Relaxed structures: Ta2Co

Films of Ta2Co with (101) faces were cut to different thicknesses. Each has the bulk's composition, and bare surfaces. The in-plane lattice was held at the bulk's, and all atoms relaxed.

The (101) surface of Ta2Co (I4/mcm), 3.8 Å film, relaxed in PBEsol (VASP):
6
Lattice="4.9401 -0.0001 0 -1.2249 4.7858 0 0 0 15.5896" pbc="T T F"
Ta 3.017 2.532 6.767
Co 0.652 3.574 6.883
Ta 0.491 0.838 7.154
Ta 3.184 0.144 8.436
Co 1.798 2.194 8.707
Ta -0.567 3.237 8.823

The (101) surface of Ta2Co (I4/mcm), 5.7 Å film, relaxed in PBEsol (VASP):
9
Lattice="4.9401 -0.0001 0 -1.2249 4.7858 0 0 0 17.4992" pbc="T T F"
Ta 3.012 2.823 6.663
Co 0.553 3.301 6.827
Ta 0.561 0.788 7.256
Ta 3.134 0.197 8.424
Co 1.832 2.402 8.75
Ta -0.627 3.116 9.075
Ta 0.584 0.77 10.243
Co 3.02 1.386 10.672
Ta 1.947 3.65 10.836

The (101) surface of Ta2Co (I4/mcm), 7.6 Å film, relaxed in PBEsol (VASP):
12
Lattice="4.9401 -0.0001 0 -1.2249 4.7858 0 0 0 19.4088" pbc="T T F"
Ta 2.984 2.869 6.662
Co 0.536 3.337 6.841
Ta 0.575 0.825 7.265
Ta 3.148 0.178 8.449
Co 1.872 2.366 8.709
Ta -0.588 3.095 9.076
Ta 0.547 0.772 10.333
Co 3.027 1.501 10.7
Ta 1.751 3.689 10.96
Ta -0.616 3.041 12.144
Co 4.363 0.53 12.568
Ta 1.915 0.997 12.747

The (101) surface of Ta2Co (I4/mcm), 9.5 Å film, relaxed in PBEsol (VASP):
15
Lattice="4.9401 -0.0001 0 -1.2249 4.7858 0 0 0 21.3184" pbc="T T F"
Ta 2.995 2.832 6.665
Co 0.548 3.327 6.833
Ta 0.568 0.807 7.268
Ta 3.149 0.17 8.433
Co 1.859 2.368 8.713
Ta -0.599 3.078 9.09
Ta 0.581 0.766 10.334
Co 3.058 1.453 10.659
Ta 1.782 3.669 10.984
Ta -0.626 3.099 12.229
Co 4.242 0.518 12.605
Ta 1.792 1.222 12.886
Ta 1.825 3.666 14.05
Co -0.669 4.272 14.486
Ta 4.41 1.733 14.653
